Crystal record: CaCoAuSiGe (Imm2)

This crystal was derived from CaCoCuSi2 (I-4m2) by replacing Cu by Au, then making a 1 + 1 superlattice of Si and Ge (001) planes.

How was it computed?
PBEsol: plane-wave DFT, gave the structure
HSE06: hybrid DFT, relaxed for itself
PET-OMat-S: machine-learned potential, relaxed for itself

Computing times, on virtual CPUs of a shared AMD EPYC server
Method | k-points | One run
PBEsol | 10×10×10 | 2 min on 1 CPU
r2SCAN | 10×10×10 | 1.8 min on 1 CPU
HSE06 | 10×10×10 | 85 s on 16 CPUs
HSEsol | 10×10×10 | 86 s on 16 CPUs
PET-OMat-S | n/a | under 1 s on 1 CPU
PBEsol+DMFT (w2dynamics) | 10×10×10 | not given
One run is the wall time to compute the 5-atom cell from scratch, at fixed geometry with those k-points, plus any analysis of its bands, orbitals and charges, which differs between methods. DMFT's k-points and times are for primitive cells, which can have fewer atoms, and one run covers its bands and all the iterations of its loop.

HSE06 tends to make a metal's bands too wide and its moments too large, so a GGA is often nearer to measurement. The density of states is a broadened average over interpolated bands, and can be 20% or more from the value at the Fermi level itself. Bulk CaCoAuSiGe (1 + 1 superlattice) was computed with parallel spins. At its relaxed geometry under PBEsol, the lower of two antiparallel starts ends within 15 meV per magnetic atom, so the true order is left open.

Where are the atoms?
The crystal is orthorhombic (Imm2). Its primitive cell in POSCAR format:
CaCoAuSiGe
1.0
4.1088 0 0
0 4.0646 0
2.0544 2.0323 5.1201
Ge Si Ca Co Au
1 1 1 1 1
Direct
0.6143 0.6143 0.7715
0.3764 0.3764 0.2473
0.9999 0.9999 0.0003
0.2533 0.7533 0.4934
0.7562 0.2562 0.4876

What is known of its stability?
At 0 K, PBEsol finds no imaginary vibration at the zone centre.

What does the calculation predict?
Property | Method and value
Formation energy (eV/atom) | PBEsol gives −0.454, PET-OMat-S gives −0.403
Spin moment per atom (μB) | PBEsol gives 0.22, HSE06 gives 0.39
Volume per atom (Å³) | PBEsol gives 17.10, PET-OMat-S gives 17.91
Bulk modulus (GPa) | PBEsol gives 104, PET-OMat-S gives 86
Density of states within 0.4 eV of E_F (states/eV per atom) | PBEsol gives 0.58, HSE06 gives 0.28
Shear modulus (GPa) | PBEsol gives 50, PET-OMat-S gives 40

It has no band gap in PBEsol. It has none in HSE06 or HSEsol either. Dynamical mean-field theory (PBEsol+DMFT in w2dynamics; U = 7.3 eV and J = 0.88 eV on Co d) describes the paramagnet at 600 K. Such results depend on U and J. The paramagnet is a metal whose quasiparticles are damped, so its mass enhancement is rough. It has a mass enhancement of 2.0 and no large unscreened d moment.